Trigonal BaSrCaMgSn2O8 from first principles

This crystal was built from BaSrCaMgSi2O8 (P3m1) by replacing Si by Sn.

PBE: plane-wave DFT (VASP), gave the structure
HSE06@PBE: hybrid DFT (GPAW), at the PBE geometry
MACE-MPA-0: machine-learned potential, relaxed for itself
r2SCAN: meta-GGA DFT (VASP), at the PBE geometry

Computing times, on virtual CPUs of a shared server
Method | k-points | One run
PBE (VASP) | 6×6×4 | not given
r2SCAN (VASP) | 6×6×4 | not given
HSE06@PBE (GPAW) | 3×3×2 | 4.1 min on 4 CPUs
MACE-MPA-0 | n/a | under 1 s on 1 CPU
One run is the wall time to compute the 14-atom cell from scratch, at fixed geometry with those k-points, plus any analysis of its bands, orbitals and charges, which differs between methods.

A machine-learned potential finds that this structure, once disturbed, distorts and gains at least 57 meV per atom.

The crystal is trigonal (P3m1). Its primitive cell in fractional coordinates:
a, b, c = 5.861, 5.861, 7.327 Å; α, β, γ = 90°, 90°, 120°
O 0.6667 0.3333 0.5613
O 0 0 0.4318
O 0.4954 0.5046 0.1731
O 0.4954 0.9909 0.1731
O 0.0091 0.5046 0.1731
O 0.1688 0.8312 0.831
O 0.1688 0.3376 0.831
O 0.6624 0.8312 0.831
Mg 0.3333 0.6667 0.9997
Sn 0.6667 0.3333 0.2987
Sn 0 0 0.6984
Ca 0 0 0.1278
Sr 0.6667 0.3333 0.8754
Ba 0.3333 0.6667 0.4947

Property | Method and value
Band gap (eV) | PBE gives 2.05, HSE06@PBE gives 3.67, r2SCAN gives 2.58
Formation energy (eV/atom) | PBE gives −2.201, MACE-MPA-0 gives −2.337
Volume per atom (Å³) | PBE gives 15.57, MACE-MPA-0 gives 15.57
Harmonic-mean electron mass (m_e) | PBE gives 0.358, r2SCAN gives 0.388

In PBE the gap is direct; the valence edge is mainly O p; the conduction edge is mainly O p, Sn s and O s.

At 0 K, MACE-MPA-0 finds it unstable, with imaginary vibration at the zone centre (down to 178i cm⁻¹).